Relaxed structures: LaScSi2O7

Hydrostatic pressure was applied to LaScSi2O7. The atoms and the lattice relaxed at each pressure.

LaScSi2O7 (C2), at 4 GPa, relaxed in PBEsol (VASP):
{"group": "C2", "cell": {"a": 6.884, "b": 8.625, "c": 4.631, "beta": 99.7}, "sites": [["La", "2a", 0, 0.72, 0], ["O", "2b", 0, 0.9388, 0.5], ["O", "4c", 0.1274, 0.5043, 0.2698], ["O", "4c", 0.1981, 0.1579, 0.2374], ["O", "4c", 0.2246, 0.3541, 0.7735], ["Sc", "2a", 0, 0.3134, 0], ["Si", "4c", 0.2186, 0.9976, 0.4261]]}

LaScSi2O7 (C2), at 8 GPa, relaxed in PBEsol (VASP):
{"group": "C2", "cell": {"a": 6.85, "b": 8.43, "c": 4.606, "beta": 99.0}, "sites": [["La", "2a", 0, 0.7276, 0], ["O", "2b", 0, 0.9374, 0.5], ["O", "4c", 0.1289, 0.5067, 0.2618], ["O", "4c", 0.201, 0.1583, 0.2367], ["O", "4c", 0.2181, 0.3492, 0.7597], ["Sc", "2a", 0, 0.3114, 0], ["Si", "4c", 0.2217, 0.9977, 0.4328]]}

LaScSi2O7 (C2), at 12 GPa, relaxed in PBEsol (VASP):
{"group": "C2", "cell": {"a": 6.807, "b": 8.189, "c": 4.606, "beta": 98.24}, "sites": [["La", "2a", 0, 0.7376, 0], ["O", "2b", 0, 0.9373, 0.5], ["O", "4c", 0.1307, 0.5094, 0.2533], ["O", "4c", 0.2054, 0.1583, 0.2344], ["O", "4c", 0.2108, 0.3426, 0.7434], ["Sc", "2a", 0, 0.3092, 0], ["Si", "4c", 0.2258, 0.9977, 0.4403]]}

LaScSi2O7 (C2), at 16 GPa, relaxed in PBEsol (VASP):
{"group": "C2", "cell": {"a": 6.753, "b": 7.917, "c": 4.625, "beta": 97.5}, "sites": [["La", "2a", 0, 0.7498, 0], ["O", "2b", 0, 0.9383, 0.5], ["O", "4c", 0.1317, 0.5121, 0.2458], ["O", "4c", 0.2038, 0.3349, 0.7274], ["O", "4c", 0.2105, 0.1576, 0.2302], ["Sc", "2a", 0, 0.307, 0], ["Si", "4c", 0.2307, 0.9979, 0.4478]]}
